Relaxed structures: Cd5ZnSe3Te3

In Cd5ZnSe3Te3, a fraction x of the Cd atoms was replaced by Hg. Every composition used one cell of 12 atoms with 5 of these sites, and the atoms and the lattice relaxed.

Cd4HgZnSe3Te3 (Cm), relaxed in PBEsol (VASP):
{"group": "Cm", "cell": {"a": 16.376, "b": 4.4, "c": 10.449, "beta": 105.64}, "sites": [["Cd", "2a", 0.0583, 0, 0.6067], ["Cd", "2a", 0.1107, 0, 0.2116], ["Cd", "2a", 0.227, 0.5, 0.9511], ["Cd", "2a", 0.3887, 0, 0.2693], ["Hg", "2a", 0.4354, 0, 0.889], ["Se", "2a", 0.0139, 0.5, 0.1513], ["Se", "2a", 0.2376, 0, 0.0953], ["Se", "2a", 0.3409, 0.5, 0.8124], ["Te", "2a", 0.0684, 0.5, 0.7706], ["Te", "2a", 0.1914, 0, 0.4892], ["Te", "2a", 0.3968, 0.5, 0.4346], ["Zn", "2a", 0.281, 0.5, 0.5691]]}

Cd2Hg3ZnSe3Te3 (Cm), relaxed in PBEsol (VASP):
{"group": "Cm", "cell": {"a": 16.396, "b": 4.408, "c": 10.482, "beta": 105.7}, "sites": [["Cd", "2a", 0.2267, 0.5, 0.9504], ["Cd", "2a", 0.3886, 0, 0.2685], ["Hg", "2a", 0.0582, 0, 0.6059], ["Hg", "2a", 0.1117, 0, 0.2148], ["Hg", "2a", 0.4349, 0, 0.8894], ["Se", "2a", 0.0132, 0.5, 0.1503], ["Se", "2a", 0.238, 0, 0.0938], ["Se", "2a", 0.3407, 0.5, 0.812], ["Te", "2a", 0.0678, 0.5, 0.7711], ["Te", "2a", 0.192, 0, 0.4907], ["Te", "2a", 0.3963, 0.5, 0.4335], ["Zn", "2a", 0.2818, 0.5, 0.5697]]}

CdHg4ZnSe3Te3 (Cm), relaxed in PBEsol (VASP):
{"group": "Cm", "cell": {"a": 16.413, "b": 4.412, "c": 10.493, "beta": 105.68}, "sites": [["Cd", "2a", 0.227, 0.5, 0.9509], ["Hg", "2a", 0.0598, 0, 0.607], ["Hg", "2a", 0.1108, 0, 0.2119], ["Hg", "2a", 0.3892, 0, 0.2719], ["Hg", "2a", 0.4344, 0, 0.8882], ["Se", "2a", 0.0125, 0.5, 0.1489], ["Se", "2a", 0.2377, 0, 0.0933], ["Se", "2a", 0.3404, 0.5, 0.8116], ["Te", "2a", 0.068, 0.5, 0.7715], ["Te", "2a", 0.1919, 0, 0.4886], ["Te", "2a", 0.3973, 0.5, 0.4364], ["Zn", "2a", 0.2809, 0.5, 0.5697]]}

Hg5ZnSe3Te3 (Cm), relaxed in PBEsol (VASP):
{"group": "Cm", "cell": {"a": 16.437, "b": 4.42, "c": 10.502, "beta": 105.69}, "sites": [["Hg", "2a", 0.0602, 0, 0.6051], ["Hg", "2a", 0.1117, 0, 0.2128], ["Hg", "2a", 0.2232, 0.5, 0.9484], ["Hg", "2a", 0.3901, 0, 0.2717], ["Hg", "2a", 0.434, 0, 0.8898], ["Se", "2a", 0.0134, 0.5, 0.1495], ["Se", "2a", 0.2384, 0, 0.0948], ["Se", "2a", 0.3409, 0.5, 0.8127], ["Te", "2a", 0.0658, 0.5, 0.7684], ["Te", "2a", 0.193, 0, 0.4896], ["Te", "2a", 0.3973, 0.5, 0.4358], ["Zn", "2a", 0.282, 0.5, 0.5712]]}
